Relaxed structures: TaWSe4

Sheets with different numbers of (100) layers were taken from layered TaWSe4, stacked as in the bulk. Indices refer to the conventional cell of the ordered crystal (C2/m). On the hexagonal axes of the simpler crystal in which Ta and W aren't told apart, (100) is of the type {0001}. Each sheet stands free in vacuum, and its atoms and in-plane lattice relaxed.

TaWSe4 (C2/m), relaxed in optB88-vdW (CP2K):
{"group": "C2/m", "cell": {"a": 26.994, "b": 3.415, "c": 5.918, "beta": 102.6}, "sites": [["Se", "4i", 0.0604, 0.5, 0.2259], ["Se", "4i", 0.0623, 0, 0.733], ["Se", "4i", 0.1879, 0, 0.8581], ["Se", "4i", 0.1897, 0.5, 0.3544], ["Ta", "4i", 0.1251, 0, 0.4526], ["W", "4i", 0.1251, 0.5, 0.9647]]}

A sheet of TaWSe4 (C2/m), 1 layer, relaxed in optB88-vdW (CP2K):
6
Lattice="5.9223 0 0 0 3.4155 0 0 0 16.4138" pbc="T T F"
Se 4.938 1.708 6.509
Se 1.944 0 6.552
Ta 3.974 0 8.208
W 0.946 1.708 8.208
Se 1.944 0 9.863
Se 4.938 1.708 9.906

A sheet of TaWSe4 (C2/m), 2 layers, relaxed in optB88-vdW (CP2K):
12
Lattice="5.9204 0 0 0 3.4148 0 0 0 22.7297" pbc="T T F"
Se 1.947 0 6.414
Se 4.943 1.707 6.369
Ta 3.977 0 8.07
W 0.951 1.707 8.074
Se 1.949 0 9.727
Se 4.941 1.707 9.768
Se 3.921 0 12.962
Se 0.992 1.707 13.003
W 1.991 0 14.655
Ta 4.885 1.707 14.659
Se 0.995 1.707 16.315
Se 3.919 0 16.361
